Relaxed structures: NbFe4Pd

In NbFe4Pd, every Nb atom was replaced by V, Zr or Ta. Each began in the structure of NbFe4Pd, and the atoms and the lattice relaxed within its symmetry.

NbFe4Pd (F-43m), spin-polarized, relaxed in rev-vdW-DF2 (VASP):
{"group": "F-43m", "cell": {"a": 6.7}, "sites": [["Fe", "16e", 0.1246, 0.1246, 0.6246], ["Nb", "4a", 0, 0, 0], ["Pd", "4c", 0.25, 0.25, 0.25]]}

NbFe4Pd (F-43m), spin-polarized, relaxed in OFR2 (VASP):
{"group": "F-43m", "cell": {"a": 6.683}, "sites": [["Fe", "16e", 0.125, 0.125, 0.625], ["Nb", "4a", 0, 0, 0], ["Pd", "4c", 0.25, 0.25, 0.25]]}

NbFe4Pd (F-43m), spin-polarized, relaxed in HSE06 (our DFT code):
{"group": "F-43m", "cell": {"a": 6.911}, "sites": [["Fe", "16e", 0.1257, 0.1257, 0.6257], ["Nb", "4a", 0, 0, 0], ["Pd", "4c", 0.25, 0.25, 0.25]]}

NbFe4Pd (F-43m), spin-polarized, relaxed in HISS (our DFT code):
{"group": "F-43m", "cell": {"a": 6.93}, "sites": [["Fe", "16e", 0.1257, 0.1257, 0.6257], ["Nb", "4a", 0, 0, 0], ["Pd", "4c", 0.25, 0.25, 0.25]]}

VFe4Pd (F-43m), spin-polarized, relaxed in PBEsol (our DFT code) (doubtful):
{"group": "F-43m", "cell": {"a": 6.557}, "sites": [["Fe", "16e", 0.1249, 0.1249, 0.6249], ["Pd", "4c", 0.25, 0.25, 0.25], ["V", "4a", 0, 0, 0]]}

VFe4Pd (F-43m), spin-polarized, relaxed in rev-vdW-DF2 (VASP) (doubtful):
{"group": "F-43m", "cell": {"a": 6.602}, "sites": [["Fe", "16e", 0.1249, 0.1249, 0.6249], ["Pd", "4c", 0.25, 0.25, 0.25], ["V", "4a", 0, 0, 0]]}

VFe4Pd (F-43m), spin-polarized, relaxed in r2SCAN+rVV10 (our DFT code) (doubtful):
{"group": "F-43m", "cell": {"a": 6.741}, "sites": [["Fe", "16e", 0.1258, 0.1258, 0.6258], ["Pd", "4c", 0.25, 0.25, 0.25], ["V", "4a", 0, 0, 0]]}

VFe4Pd (F-43m), spin-polarized, relaxed in OFR2 (VASP) (doubtful):
{"group": "F-43m", "cell": {"a": 6.599}, "sites": [["Fe", "16e", 0.1251, 0.1251, 0.6251], ["Pd", "4c", 0.25, 0.25, 0.25], ["V", "4a", 0, 0, 0]]}

ZrFe4Pd (F-43m), spin-polarized, relaxed in PBEsol (our DFT code):
{"group": "F-43m", "cell": {"a": 6.777}, "sites": [["Fe", "16e", 0.1252, 0.1252, 0.6252], ["Pd", "4c", 0.25, 0.25, 0.25], ["Zr", "4a", 0, 0, 0]]}

ZrFe4Pd (F-43m), spin-polarized, relaxed in rev-vdW-DF2 (VASP):
{"group": "F-43m", "cell": {"a": 6.825}, "sites": [["Fe", "16e", 0.1254, 0.1254, 0.6254], ["Pd", "4c", 0.25, 0.25, 0.25], ["Zr", "4a", 0, 0, 0]]}

ZrFe4Pd (F-43m), spin-polarized, relaxed in r2SCAN+rVV10 (our DFT code):
{"group": "F-43m", "cell": {"a": 6.91}, "sites": [["Fe", "16e", 0.1249, 0.1249, 0.6249], ["Pd", "4c", 0.25, 0.25, 0.25], ["Zr", "4a", 0, 0, 0]]}

ZrFe4Pd (F-43m), spin-polarized, relaxed in OFR2 (VASP):
{"group": "F-43m", "cell": {"a": 6.82}, "sites": [["Fe", "16e", 0.1255, 0.1255, 0.6255], ["Pd", "4c", 0.25, 0.25, 0.25], ["Zr", "4a", 0, 0, 0]]}

ZrFe4Pd (F-43m), spin-polarized, relaxed in HISS (our DFT code):
{"group": "F-43m", "cell": {"a": 7.048}, "sites": [["Fe", "16e", 0.1235, 0.1235, 0.6235], ["Pd", "4c", 0.25, 0.25, 0.25], ["Zr", "4a", 0, 0, 0]]}

TaFe4Pd (F-43m), spin-polarized, relaxed in PBEsol (our DFT code):
{"group": "F-43m", "cell": {"a": 6.646}, "sites": [["Fe", "16e", 0.1246, 0.1246, 0.6246], ["Pd", "4c", 0.25, 0.25, 0.25], ["Ta", "4a", 0, 0, 0]]}

TaFe4Pd (F-43m), spin-polarized, relaxed in rev-vdW-DF2 (VASP):
{"group": "F-43m", "cell": {"a": 6.686}, "sites": [["Fe", "16e", 0.1247, 0.1247, 0.6247], ["Pd", "4c", 0.25, 0.25, 0.25], ["Ta", "4a", 0, 0, 0]]}

TaFe4Pd (F-43m), spin-polarized, relaxed in r2SCAN+rVV10 (our DFT code):
{"group": "F-43m", "cell": {"a": 6.773}, "sites": [["Fe", "16e", 0.126, 0.126, 0.626], ["Pd", "4c", 0.25, 0.25, 0.25], ["Ta", "4a", 0, 0, 0]]}

TaFe4Pd (F-43m), spin-polarized, relaxed in OFR2 (VASP):
{"group": "F-43m", "cell": {"a": 6.678}, "sites": [["Fe", "16e", 0.1251, 0.1251, 0.6251], ["Pd", "4c", 0.25, 0.25, 0.25], ["Ta", "4a", 0, 0, 0]]}

TaFe4Pd (F-43m), spin-polarized, relaxed in HSE06 (our DFT code):
{"group": "F-43m", "cell": {"a": 6.895}, "sites": [["Fe", "16e", 0.1251, 0.1251, 0.6251], ["Pd", "4c", 0.25, 0.25, 0.25], ["Ta", "4a", 0, 0, 0]]}

TaFe4Pd (F-43m), spin-polarized, relaxed in HISS (our DFT code):
{"group": "F-43m", "cell": {"a": 6.906}, "sites": [["Fe", "16e", 0.1246, 0.1246, 0.6246], ["Pd", "4c", 0.25, 0.25, 0.25], ["Ta", "4a", 0, 0, 0]]}

VFe4Pd (F-43m), held on the lattice of NbFe4Pd, spin-polarized, relaxed in r2SCAN (our DFT code) (doubtful):
{"group": "F-43m", "cell": {"a": 6.82}, "sites": [["Fe", "16e", 0.1258, 0.1258, 0.6258], ["Pd", "4c", 0.25, 0.25, 0.25], ["V", "4a", 0, 0, 0]]}

VFe4Pd (F-43m), held on the lattice of NbFe4Pd, spin-polarized, relaxed in PBEsol (our DFT code) (doubtful):
{"group": "F-43m", "cell": {"a": 6.653}, "sites": [["Fe", "16e", 0.125, 0.125, 0.625], ["Pd", "4c", 0.25, 0.25, 0.25], ["V", "4a", 0, 0, 0]]}

VFe4Pd (F-43m), held on the lattice of NbFe4Pd, spin-polarized, relaxed in rev-vdW-DF2 (VASP) (doubtful):
{"group": "F-43m", "cell": {"a": 6.7}, "sites": [["Fe", "16e", 0.1251, 0.1251, 0.6251], ["Pd", "4c", 0.25, 0.25, 0.25], ["V", "4a", 0, 0, 0]]}

VFe4Pd (F-43m), held on the lattice of NbFe4Pd, spin-polarized, relaxed in r2SCAN+rVV10 (our DFT code) (doubtful):
{"group": "F-43m", "cell": {"a": 6.794}, "sites": [["Fe", "16e", 0.1258, 0.1258, 0.6258], ["Pd", "4c", 0.25, 0.25, 0.25], ["V", "4a", 0, 0, 0]]}

VFe4Pd (F-43m), held on the lattice of NbFe4Pd, spin-polarized, relaxed in OFR2 (VASP) (doubtful):
{"group": "F-43m", "cell": {"a": 6.683}, "sites": [["Fe", "16e", 0.1253, 0.1253, 0.6253], ["Pd", "4c", 0.25, 0.25, 0.25], ["V", "4a", 0, 0, 0]]}
